TiRhPdGa (F-43m)

TiRhPdGa was built from MnRhPdGa (F-43m) by replacing Mn by Ti.

VASP relaxed the cell in r2SCAN, with PBE PAW potentials (Ti_sv, Ga_d, Rh_pv, Pd), a 500 eV cutoff, Gaussian smearing of 0.1 eV. That geometry also served for the hybrid HSE06 (VASP) and PBEsol+SOC (VASP). A copy was also relaxed with PBEsol (VASP).

Computing times, on virtual CPUs of a shared Intel Xeon server
Method | k-points | One run
r2SCAN (VASP) | 11×11×11 | not given
PBEsol (VASP) | 11×11×11 | not given
PBEsol+SOC (VASP) | 11×11×11 | not given
revTPSS (VASP) | 11×11×11 | not given
OFR2 (VASP) | 11×11×11 | not given
HSE06 (VASP) | 10×10×10 | not given
RPA@PBEsol (VASP) | n/a | not given
PBEsol+DMFT (w2dynamics) | 18×18×18 | 12 min on 8 CPUs
One run is the wall time to compute the 4-atom cell from scratch, at fixed geometry with those k-points, plus any analysis of its bands, orbitals and charges, which differs between methods. HSE06 (VASP) takes its exact exchange from every second k-point along each axis. The RPA's time for a cell covers about twenty starts of its program, on the primitive cell and several k-meshes, which count as one run. DMFT's k-points and times are for primitive cells, which can have fewer atoms, and one run covers its bands and all the iterations of its loop.

A machine-learned potential finds that this structure, once disturbed, distorts and gains at least 50 meV per atom. The Fermi velocity is from interpolated bands, which at times puts it 10 to 20% too low. HSE06 tends to make a metal's bands too wide and its moments too large, so a GGA is often nearer to measurement. The density of states is a broadened average over interpolated bands, and can be 20% or more from the value at the Fermi level itself.

data_TiRhPdGa
_symmetry_space_group_name_H-M 'F-43m'
_symmetry_Int_Tables_number 216
_cell_length_a 6.154
_cell_length_b 6.154
_cell_length_c 6.154
_cell_angle_alpha 90
_cell_angle_beta 90
_cell_angle_gamma 90
loop_
_atom_site_label
_atom_site_fract_x
_atom_site_fract_y
_atom_site_fract_z
Ti1 0 0 0
Ga1 0 0 0.5
Rh1 0.25 0.25 0.25
Pd1 0.25 0.25 0.75

At 0 K, r2SCAN finds it unstable against strain. The RPA's numerical error is about 5 meV per atom in a crystal with a clear gap and 15 in one without (40 in a magnetic metal), or at times three times that, so it doesn't resolve smaller differences. In RPA@PBEsol (VASP), at the r2SCAN geometry and so with some strain energy, this crystal's formation energy from the elements is −0.761 eV/atom.

Property | r2SCAN | HSE06 | PBEsol | PBEsol+SOC
Formation energy (eV/atom) | −0.764 | n/a | −0.732 | n/a
Volume per atom (Å³) | 14.56 | n/a | 14.30 | n/a
Density of states at E_F (states/eV per atom) | 0.79 | 0.56 | 0.87 | 0.88
Highest phonon at Γ (cm⁻¹) | n/a | n/a | 219 | n/a
Mean Fermi velocity (10⁵ m/s) | 3.0 | 4.5 | 2.7 | n/a

It has no band gap in r2SCAN, and the states at the Fermi level are mainly Ti d, Rh d and Pd d. It has none in HSE06 either. Dynamical mean-field theory (PBEsol+DMFT in w2dynamics; U = 5.1 eV and J = 0.7 eV on Pd d; U = 4.5 eV and J = 0.67 eV on Rh d; U = 3.7 eV and J = 0.57 eV on Ti d) describes the paramagnet at 600 K. Such results depend on U and J. The paramagnet is a Fermi liquid. It has a mass enhancement of 1.1 and no large unscreened d moment.